Tetragonal FePb2TaO6 from first principles

FePb2TaO6 was built from ScPb2TaO6 (Fm-3m) by relaxing it anew from a structure of space group I4/m, then replacing Sc by Fe.

How was it computed?
We optimised the atoms and lattice with plane-wave PBEsol in our DFT code, keeping the symmetry. We then ran the hybrid HSE06 (VASP) on the result. For comparison we relaxed it with the machine-learned potential MACE-MPA-0.

Computing times, on virtual CPUs of a shared AMD EPYC server
Method | k-points | One run
PBEsol (our DFT code) | 6×6×6 | 42 s on 1 CPU
r2SCAN (our DFT code) | 6×6×6 | 44 s on 1 CPU
PBE0-1/3 (VASP) | 3×3×3 | not given
HSE06 (VASP) | 3×3×3 | not given
MACE-MPA-0 | n/a | 1 s on 1 CPU
One run is the wall time to compute the 10-atom cell from scratch, at fixed geometry with those k-points, plus any analysis of its bands, orbitals and charges, which differs between methods. Semilocal runs correct the energies, forces and stresses of HSE06 (VASP) for a coarse k-mesh, and a single run's time leaves them out.

Spin-orbit coupling is left out of the properties listed below, though the crystal holds Pb. The HSE06 k-mesh is coarse, which can put its gap about 0.05 eV off. Bulk FePb2TaO6 was computed with parallel spins. At its relaxed geometry under PBEsol, the lower of two antiparallel starts ends about 50 meV per magnetic atom lower, so the moment, gap and stability given are not the ground state's.

Where are the atoms?
The crystal is tetragonal (I4/m). Its primitive cell in extended XYZ format, in Å:
10
Lattice="-2.8015 2.8015 4.0225 2.8015 -2.8015 4.0225 2.8015 2.8015 -4.0225" pbc="T T T"
O 0 0 2.032
O 0 0 6.013
O 1.2 1.622 0
O 1.601 1.179 4.023
O 3.981 1.2 0
O -1.179 1.601 4.023
Fe 0 0 0
Ta 0 0 4.023
Pb 0 2.802 2.011
Pb 2.802 0 2.011

What does the calculation predict?
Method | Band gap (eV) | Formation energy (eV/atom) | Spin moment per atom (μB) | Volume per atom (Å³)
PBEsol | 0.20 | −1.789 | 0.50 | 12.63
HSE06 | 2.34 | n/a | 0.50 | n/a
MACE-MPA-0 | n/a | n/a | n/a | 13.29

The PBEsol gap is so narrow that the bands may be crossed or inverted. PBE0-1/3 typically makes a semiconductor's gap 1.1 eV too wide. The hybrid PBE0-1/3 in the program VASP disagrees on the band gap, giving 4.26 eV.

What has been measured?
A sample of this composition has been made, with a cell that fits R3m (Ivanov et al., 2001).

What is known of its stability?
At 0 K, PBEsol finds it unstable in this magnetic order.